Relaxed structures: AlP

One point defect at a time was put into AlP: P vacancy; Al vacancy; P-on-Al antisite. The perfect cell has 32 atoms. Its lattice was held, and the atoms relaxed.

A neutral P vacancy in AlP (F-43m), 32-atom cell, spin-polarized, relaxed in LDA (GPAW):
{"group": "I-43m", "cell": {"a": 10.873}, "sites": [["Al", "8c", 0.1157, 0.1157, 0.8843], ["Al", "24g", 0.1251, 0.3737, 0.6263], ["P", "6b", 0, 0, 0.5], ["P", "24g", 0, 0.2469, 0.7531]]}

A neutral Al vacancy in AlP (F-43m), 32-atom cell, spin-polarized, relaxed in LDA (GPAW):
{"group": "I-43m", "cell": {"a": 10.873}, "sites": [["Al", "6b", 0, 0, 0.5], ["Al", "24g", 0, 0.2469, 0.2469], ["P", "8c", 0.119, 0.119, 0.119], ["P", "24g", 0.1249, 0.374, 0.374]]}

A neutral P-on-Al antisite in AlP (F-43m), 32-atom cell, relaxed in LDA (GPAW):
{"group": "I-43m", "cell": {"a": 10.873}, "sites": [["Al", "6b", 0, 0, 0.5], ["Al", "24g", 0.0013, 0.25, 0.75], ["P", "2a", 0, 0, 0], ["P", "8c", 0.1261, 0.1261, 0.1261], ["P", "24g", 0.1245, 0.3747, 0.3747]]}
